Relaxed structures from a DFT study of Ge on P's site in GaP (F-43m)

They can include metastable forms, forms that only their symmetry keeps from distorting, and reference structures, such as a clean host or a free molecule. Many lattices were held, and may come from another functional.

A supercell with the defect (32 Ga, 1 Ge and 31 P atoms, charge -1), relaxed in r2SCAN:
64
Lattice="0 10.9335 0 -10.9335 0 0 0 0 10.9335" pbc="T T T"
Ga -5.476 0 0.001
Ga -8.199 2.734 -0.001
Ga -2.725 2.732 0.001
Ga -5.462 5.472 0.006
Ga 0 5.458 0.001
Ga -8.201 8.208 0.001
Ga -2.74 8.194 0.006
Ga -0.002 10.931 -0.001
Ge -9.566 1.367 1.366
P -4.099 1.367 1.366
P -6.819 4.114 1.356
P -1.38 4.114 1.376
P -9.566 6.834 1.366
P -4.099 6.834 1.366
P -6.819 9.554 1.376
P -1.38 9.554 1.356
Ga -2.726 0 2.734
Ga -5.476 2.732 2.734
Ga -0.002 2.734 2.735
Ga -8.201 5.458 2.734
Ga -2.74 5.472 2.729
Ga -5.462 8.194 2.729
Ga 0 8.208 2.734
Ga -8.199 10.931 2.736
P -6.819 1.357 4.113
P -1.38 1.377 4.113
P -9.576 4.114 4.113
P -4.099 4.101 4.099
P -6.833 6.834 4.099
P -1.366 6.834 4.099
P -9.556 9.554 4.113
P -4.099 9.568 4.099
Ga -5.462 0.004 5.473
Ga 0 0 5.459
Ga -8.201 2.732 5.459
Ga -2.74 2.728 5.473
Ga -10.929 5.472 5.473
Ga -5.469 5.464 5.465
Ga -8.206 8.194 5.473
Ga -2.732 8.201 5.465
P -9.566 1.367 6.833
P -4.099 1.367 6.833
P -6.833 4.101 6.833
P -1.366 4.101 6.833
P -9.566 6.834 6.833
P -4.099 6.834 6.833
P -6.833 9.568 6.833
P -1.366 9.568 6.833
Ga -8.201 0 8.209
Ga -2.74 0.004 8.195
Ga -5.462 2.728 8.195
Ga 0 2.732 8.209
Ga -8.206 5.472 8.195
Ga -2.732 5.464 8.203
Ga -10.929 8.194 8.195
Ga -5.469 8.202 8.203
P -6.819 1.377 9.552
P -1.38 1.357 9.553
P -9.556 4.114 9.553
P -4.099 4.101 9.566
P -6.833 6.834 9.566
P -1.366 6.834 9.566
P -9.576 9.554 9.552
P -4.099 9.568 9.566

A supercell with the defect (108 Ga, 1 Ge and 107 P atoms, charge -1), relaxed in r2SCAN:
216
Lattice="0 16.4002 0 -16.4002 0 0 0 0 16.4002" pbc="T T T"
Ga -10.946 0 0
Ga -5.463 0.001 0.001
Ga -8.204 2.732 0.001
Ga -2.721 2.733 0
Ga -10.925 5.476 0.007
Ga -5.467 5.466 -0.001
Ga 0 5.454 0
Ga -13.668 8.196 0.001
Ga -8.197 8.203 0
Ga -2.733 8.2 -0.001
Ga -10.934 10.933 -0.001
Ga -5.47 10.93 0
Ga 0.001 10.938 0.001
Ga -13.667 13.679 0
Ga -8.2 13.667 -0.001
Ga -2.743 13.658 0.007
Ge -15.035 1.366 1.368
P -9.571 1.366 1.367
P -4.096 1.367 1.366
P -12.284 4.116 1.356
P -6.834 4.1 1.367
P -1.384 4.117 1.378
P -15.034 6.829 1.367
P -9.557 6.843 1.368
P -4.111 6.844 1.365
P -12.301 9.567 1.367
P -6.833 9.567 1.367
P -1.366 9.567 1.367
P -15.033 12.304 1.366
P -9.556 12.289 1.365
P -4.11 12.29 1.367
P -12.283 15.016 1.378
P -6.833 15.034 1.367
P -1.383 15.018 1.355
Ga -8.204 0.001 2.732
Ga -2.72 0.001 2.732
Ga -10.946 2.733 2.734
Ga -5.463 2.733 2.732
Ga -0.003 2.738 2.736
Ga -13.667 5.454 2.734
Ga -8.2 5.466 2.735
Ga -2.743 5.477 2.727
Ga -10.934 8.2 2.735
Ga -5.47 8.204 2.734
Ga 0.001 8.196 2.732
Ga -13.668 10.938 2.732
Ga -8.196 10.93 2.734
Ga -2.733 10.934 2.734
Ga -10.923 13.657 2.727
Ga -5.466 13.668 2.734
Ga 0.001 13.681 2.732
Ga -13.662 16.397 2.736
P -12.283 1.355 4.118
P -6.833 1.367 4.1
P -1.383 1.379 4.116
P -15.045 4.117 4.118
P -9.567 4.099 4.099
P -4.101 4.102 4.102
P -12.301 6.833 4.099
P -6.833 6.834 4.102
P -1.369 6.835 4.102
P -15.033 9.567 4.1
P -9.566 9.567 4.102
P -4.101 9.567 4.101
P -12.298 12.299 4.102
P -6.833 12.3 4.101
P -1.365 12.301 4.098
P -15.021 15.018 4.116
P -9.565 15.031 4.102
P -4.099 15.035 4.098
Ga -10.923 0.007 5.477
Ga -5.466 -0.001 5.466
Ga 0.001 0.001 5.453
Ga -13.667 2.733 5.454
Ga -8.2 2.735 5.467
Ga -2.743 2.727 5.476
Ga -16.394 5.477 5.477
Ga -10.935 5.465 5.465
Ga -5.466 5.466 5.466
Ga -13.666 8.2 5.467
Ga -8.201 8.199 5.467
Ga -2.733 8.2 5.466
Ga -10.934 10.934 5.466
Ga -5.466 10.934 5.467
Ga -0.001 10.934 5.466
Ga -13.674 13.658 5.476
Ga -8.2 13.668 5.466
Ga -2.731 13.669 5.465
P -15.033 1.367 6.829
P -9.556 1.368 6.844
P -4.11 1.366 6.844
P -12.301 4.099 6.833
P -6.833 4.102 6.834
P -1.369 4.102 6.834
P -15.032 6.844 6.844
P -9.567 6.833 6.833
P -4.1 6.834 6.834
P -12.299 9.567 6.834
P -6.833 9.567 6.834
P -1.368 9.567 6.834
P -15.034 12.29 6.843
P -9.566 12.3 6.834
P -4.099 12.301 6.833
P -12.298 15.031 6.834
P -6.833 15.032 6.834
P -1.365 15.035 6.832
Ga -13.668 0.001 8.196
Ga -8.196 -0.001 8.204
Ga -2.733 -0.001 8.199
Ga -10.934 2.734 8.2
Ga -5.47 2.733 8.204
Ga 0.001 2.733 8.196
Ga -13.666 5.466 8.2
Ga -8.201 5.467 8.2
Ga -2.733 5.466 8.2
Ga -10.933 8.199 8.2
Ga -5.466 8.2 8.2
Ga -0.001 8.204 8.204
Ga -13.667 10.93 8.204
Ga -8.2 10.934 8.2
Ga -2.733 10.934 8.199
Ga -10.934 13.667 8.2
Ga -5.466 13.667 8.199
Ga -0.001 13.668 8.199
P -12.301 1.367 9.567
P -6.833 1.367 9.567
P -1.366 1.367 9.567
P -15.034 4.1 9.567
P -9.566 4.101 9.567
P -4.101 4.102 9.567
P -12.299 6.834 9.567
P -6.833 6.834 9.567
P -1.368 6.834 9.567
P -15.033 9.567 9.567
P -9.566 9.567 9.567
P -4.1 9.567 9.567
P -12.299 12.299 9.567
P -6.833 12.3 9.567
P -1.368 12.3 9.566
P -15.033 15.034 9.567
P -9.566 15.032 9.567
P -4.101 15.032 9.566
Ga -10.934 -0.001 10.934
Ga -5.47 -0.001 10.929
Ga 0.001 0.001 10.937
Ga -13.668 2.732 10.938
Ga -8.197 2.733 10.93
Ga -2.733 2.735 10.933
Ga -10.935 5.465 10.934
Ga -5.466 5.467 10.934
Ga -0.001 5.466 10.934
Ga -13.667 8.203 10.93
Ga -8.201 8.199 10.934
Ga -2.734 8.199 10.934
Ga -10.933 10.934 10.934
Ga -5.466 10.934 10.934
Ga -0.001 10.93 10.929
Ga -13.666 13.667 10.933
Ga -8.201 13.666 10.934
Ga -2.733 13.668 10.933
P -15.034 1.366 12.305
P -9.557 1.365 12.29
P -4.111 1.368 12.289
P -12.299 4.102 12.3
P -6.834 4.101 12.299
P -1.366 4.099 12.3
P -15.035 6.843 12.29
P -9.567 6.833 12.3
P -4.1 6.833 12.3
P -12.299 9.566 12.299
P -6.833 9.567 12.3
P -1.368 9.567 12.299
P -15.032 12.289 12.289
P -9.567 12.3 12.3
P -4.1 12.3 12.3
P -12.301 15.034 12.3
P -6.833 15.032 12.299
P -1.369 15.031 12.299
Ga -13.667 0 13.68
Ga -8.2 -0.001 13.667
Ga -2.743 0.007 13.657
Ga -10.925 2.726 13.658
Ga -5.467 2.734 13.667
Ga 0 2.733 13.68
Ga -13.674 5.476 13.658
Ga -8.201 5.465 13.668
Ga -2.732 5.465 13.668
Ga -10.935 8.199 13.668
Ga -5.466 8.199 13.667
Ga -0.001 8.2 13.667
Ga -13.666 10.933 13.667
Ga -8.201 10.934 13.667
Ga -2.733 10.934 13.668
Ga -16.394 13.657 13.657
Ga -10.935 13.668 13.668
Ga -5.466 13.667 13.668
P -12.284 1.377 15.018
P -6.834 1.367 15.034
P -1.384 1.355 15.016
P -15.023 4.116 15.018
P -9.566 4.102 15.032
P -4.1 4.099 15.034
P -12.299 6.834 15.032
P -6.834 6.834 15.032
P -1.366 6.833 15.035
P -15.034 9.567 15.034
P -9.566 9.566 15.032
P -4.101 9.567 15.032
P -12.301 12.3 15.034
P -6.833 12.299 15.032
P -1.369 12.299 15.031
P -15.045 15.016 15.016
P -9.567 15.034 15.035
P -4.101 15.031 15.031
Ga -13.664 2.736 16.398
Ga -0.003 16.397 16.395

A supercell with the defect (32 Ga, 1 Ge and 31 P atoms, charge -1), relaxed in HSE06 with r2SCAN's correction to the forces for the k-mesh:
64
Lattice="0 10.9251 0 -10.9251 0 0 0 0 10.9251" pbc="T T T"
Ga -5.472 0 0.001
Ga -2.723 2.73 0.001
Ga -5.457 5.468 0.005
Ga 0 5.453 0.001
Ga -8.195 8.202 0.001
Ga -2.738 8.187 0.005
Ge -9.559 1.366 1.365
P -4.096 1.366 1.365
P -6.813 4.112 1.355
P -1.379 4.111 1.375
P -9.559 6.829 1.365
P -4.096 6.829 1.365
P -6.814 9.546 1.375
P -1.38 9.546 1.355
Ga -2.723 0 2.731
Ga -5.472 2.73 2.731
Ga -0.003 2.733 2.735
Ga -8.195 5.453 2.731
Ga -2.737 5.468 2.727
Ga -5.457 8.188 2.727
Ga 0 8.202 2.731
Ga -8.191 10.921 2.735
P -6.814 1.356 4.11
P -1.38 1.376 4.111
P -9.569 4.111 4.11
P -4.097 4.097 4.096
P -6.828 6.828 4.096
P -1.365 6.829 4.096
P -9.549 9.546 4.111
P -4.096 9.56 4.096
Ga -5.457 0.004 5.469
Ga 0 0 5.454
Ga -8.195 2.73 5.454
Ga -2.738 2.726 5.469
Ga -10.921 5.468 5.469
Ga -5.465 5.46 5.461
Ga -8.199 8.187 5.469
Ga -2.73 8.195 5.461
P -9.559 1.366 6.828
P -4.096 1.366 6.828
P -6.828 4.097 6.827
P -1.365 4.097 6.828
P -9.559 6.829 6.828
P -4.097 6.829 6.828
P -6.828 9.56 6.828
P -1.365 9.56 6.828
Ga -8.195 0 8.203
Ga -2.737 0.004 8.189
Ga -5.457 2.726 8.188
Ga 0 2.73 8.203
Ga -8.199 5.468 8.188
Ga -2.73 5.46 8.196
Ga -10.921 8.188 8.189
Ga -5.465 8.195 8.196
P -6.813 1.376 9.545
P -1.379 1.356 9.545
P -9.549 4.112 9.545
P -9.569 9.546 9.545
P -4.096 4.097 9.559
P -6.828 6.829 9.559
P -1.365 6.828 9.559
P -4.097 9.56 9.559
Ga -8.191 2.734 10.922
Ga -0.003 10.922 10.923

A supercell with the defect (32 Ga, 1 Ge and 31 P atoms, charge -1), relaxed in PBEsol with r2SCAN's correction to the forces for the k-mesh:
64
Lattice="0 10.9486 0 -10.9486 0 0 0 0 10.9486" pbc="T T T"
Ga -5.484 0 0.001
Ga -2.729 2.736 0.001
Ga -5.469 5.479 0.005
Ga 0 5.465 0.001
Ga -8.213 8.219 0.001
Ga -2.744 8.205 0.006
Ge -9.58 1.368 1.369
P -4.105 1.369 1.368
P -6.829 4.119 1.357
P -1.382 4.12 1.379
P -9.579 6.843 1.368
P -4.105 6.843 1.368
P -6.828 9.567 1.379
P -1.381 9.568 1.357
Ga -2.728 0 2.737
Ga -5.484 2.736 2.737
Ga -0.004 2.741 2.741
Ga -8.213 5.465 2.737
Ga -2.744 5.48 2.733
Ga -5.468 8.204 2.733
Ga 0 8.22 2.737
Ga -8.207 10.944 2.742
P -6.829 1.358 4.119
P -1.381 1.381 4.118
P -9.59 4.12 4.119
P -4.105 4.106 4.105
P -6.843 6.844 4.105
P -1.367 6.844 4.104
P -9.568 9.568 4.118
P -4.104 9.582 4.104
Ga -5.468 0.004 5.481
Ga 0 0 5.466
Ga -8.213 2.736 5.466
Ga -2.744 2.732 5.481
Ga -10.945 5.48 5.481
Ga -5.477 5.472 5.473
Ga -8.217 8.205 5.481
Ga -2.735 8.213 5.473
P -9.579 1.369 6.842
P -4.105 1.369 6.843
P -6.843 4.106 6.842
P -1.368 4.106 6.842
P -9.579 6.843 6.842
P -4.105 6.844 6.842
P -6.843 9.581 6.842
P -1.367 9.582 6.842
Ga -8.213 0 8.221
Ga -2.744 0.004 8.206
Ga -5.469 2.732 8.206
Ga 0 2.736 8.221
Ga -8.217 5.479 8.206
Ga -2.736 5.472 8.214
Ga -10.945 8.205 8.206
Ga -5.477 8.213 8.214
P -6.829 1.38 9.566
P -1.382 1.358 9.566
P -9.569 4.119 9.566
P -4.105 4.106 9.58
P -6.843 6.843 9.58
P -1.368 6.844 9.58
P -9.59 9.567 9.566
P -4.105 9.581 9.58
Ga -8.209 2.74 10.946
Ga -0.004 10.944 10.945
